Relaxed structures: Zr2Pt2S2Te5Se

In Zr2Pt2S2Te5Se, every Zr atom was replaced by Sn or Hf. Each began in the structure of Zr2Pt2S2Te5Se, and the atoms and the lattice relaxed within its symmetry.

Zr2Pt2S2Te5Se (Cm), relaxed in PBEsol (our DFT code):
{"group": "Cm", "cell": {"a": 12.229, "b": 7.49, "c": 8.769, "beta": 133.88}, "sites": [["Pt", "4b", 0.2607, 0.2469, 0.5427], ["S", "2a", 0.1951, 0, 0.6496], ["S", "2a", 0.203, 0.5, 0.65], ["Se", "2a", 0.2688, 0, 0.3586], ["Te", "2a", 0.2828, 0.5, 0.3556], ["Te", "4b", 0.0968, 0.2511, 0.8484], ["Te", "4b", 0.4463, 0.2483, 0.1678], ["Zr", "2a", 0.467, 0, 0.9283], ["Zr", "2a", 0.4759, 0.5, 0.9403]]}

Zr2Pt2S2Te5Se (Cm), relaxed in BEEF-vdW (VASP):
{"group": "Cm", "cell": {"a": 12.816, "b": 7.687, "c": 9.042, "beta": 134.3}, "sites": [["Pt", "4b", 0.2233, 0.253, 0.4634], ["S", "2a", 0.0513, 0.5, 0.3514], ["S", "2a", 0.0593, 0, 0.3511], ["Se", "2a", 0.4088, 0.5, 0.6403], ["Te", "2a", 0.4246, 0, 0.6438], ["Te", "4b", 0.2364, 0.2513, 0.1495], ["Te", "4b", 0.285, 0.2484, 0.8315], ["Zr", "2a", 0.0317, 0, 0.0559], ["Zr", "2a", 0.035, 0.5, 0.0689]]}

Zr2Pt2S2Te5Se (Cm), relaxed in r2SCAN (our DFT code):
{"group": "Cm", "cell": {"a": 12.843, "b": 7.689, "c": 9.043, "beta": 134.64}, "sites": [["Pt", "4b", 0.2725, 0.2469, 0.0127], ["S", "2a", 0.4366, 0.5, 0.2261], ["S", "2a", 0.4455, 0, 0.2438], ["Se", "2a", 0.0912, 0, 0.8216], ["Te", "2a", 0.0739, 0.5, 0.7925], ["Te", "4b", 0.2168, 0.2516, 0.2549], ["Te", "4b", 0.2659, 0.2488, 0.6914], ["Zr", "2a", 0.4692, 0, 0.0023], ["Zr", "2a", 0.4733, 0.5, 0.9958]]}

Zr2Pt2S2Te5Se (Cm), relaxed in HSE06 (our DFT code):
{"group": "Cm", "cell": {"a": 12.753, "b": 7.667, "c": 9.068, "beta": 132.84}, "sites": [["Pt", "4b", 0.272, 0.2465, 0.0124], ["S", "2a", 0.4299, 0.5, 0.218], ["S", "2a", 0.4393, 0, 0.2357], ["Se", "2a", 0.0973, 0, 0.8292], ["Te", "2a", 0.0807, 0.5, 0.8012], ["Te", "4b", 0.2091, 0.2514, 0.2427], ["Te", "4b", 0.274, 0.2488, 0.7041], ["Zr", "2a", 0.4695, 0, 0.0018], ["Zr", "2a", 0.4733, 0.5, 0.9956]]}

Sn2Pt2S2Te5Se (Cm), relaxed in r2SCAN (our DFT code) (doubtful: it relaxed to a cell whose proportions differ from the given one's by over 8%):
{"group": "Cm", "cell": {"a": 12.504, "b": 7.836, "c": 9.087, "beta": 132.1}, "sites": [["Pt", "4b", 0.2457, 0.2524, 0.4957], ["S", "2a", 0.0743, 0.5, 0.3531], ["S", "2a", 0.085, 0, 0.3581], ["Se", "2a", 0.4199, 0.5, 0.6404], ["Sn", "2a", 0.0004, 0.5, 0.0149], ["Sn", "2a", 0.0008, 0, 0.0063], ["Te", "2a", 0.4353, 0, 0.6411], ["Te", "4b", 0.2275, 0.2522, 0.1807], ["Te", "4b", 0.269, 0.2501, 0.8166]]}

Hf2Pt2S2Te5Se (Cm), relaxed in BEEF-vdW (VASP):
{"group": "Cm", "cell": {"a": 12.856, "b": 7.731, "c": 9.142, "beta": 134.62}, "sites": [["Hf", "2a", 0.4662, 0, 0.9967], ["Hf", "2a", 0.4771, 0.5, 0.0041], ["Pt", "4b", 0.26, 0.2469, 0.9876], ["S", "2a", 0.2053, 0, 0.7559], ["S", "2a", 0.2144, 0.5, 0.7744], ["Se", "2a", 0.2663, 0, 0.1791], ["Te", "2a", 0.2782, 0.5, 0.2072], ["Te", "4b", 0.0745, 0.2514, 0.3063], ["Te", "4b", 0.4618, 0.2484, 0.7474]]}

Hf2Pt2S2Te5Se (Cm), relaxed in r2SCAN (our DFT code):
{"group": "Cm", "cell": {"a": 12.8, "b": 7.697, "c": 9.111, "beta": 134.61}, "sites": [["Hf", "2a", 0.4717, 0, 0.0043], ["Hf", "2a", 0.4762, 0.5, 0.997], ["Pt", "4b", 0.2702, 0.2468, 0.0111], ["S", "2a", 0.4363, 0.5, 0.2204], ["S", "2a", 0.4462, 0, 0.2399], ["Se", "2a", 0.089, 0, 0.8215], ["Te", "2a", 0.0719, 0.5, 0.7931], ["Te", "4b", 0.2152, 0.2517, 0.2506], ["Te", "4b", 0.269, 0.2487, 0.7002]]}

Hf2Pt2S2Te5Se (Cm), relaxed in HSE06 (our DFT code) (doubtful: it relaxed to a cell whose proportions differ from the given one's by over 8%):
{"group": "Cm", "cell": {"a": 12.744, "b": 7.673, "c": 9.162, "beta": 132.42}, "sites": [["Hf", "2a", 0.4716, 0, 0.0035], ["Hf", "2a", 0.4761, 0.5, 0.9964], ["Pt", "4b", 0.27, 0.2464, 0.0114], ["S", "2a", 0.4277, 0.5, 0.2106], ["S", "2a", 0.4377, 0, 0.2302], ["Se", "2a", 0.0969, 0, 0.8304], ["Te", "2a", 0.0807, 0.5, 0.8036], ["Te", "4b", 0.2066, 0.2515, 0.2383], ["Te", "4b", 0.278, 0.2487, 0.713]]}
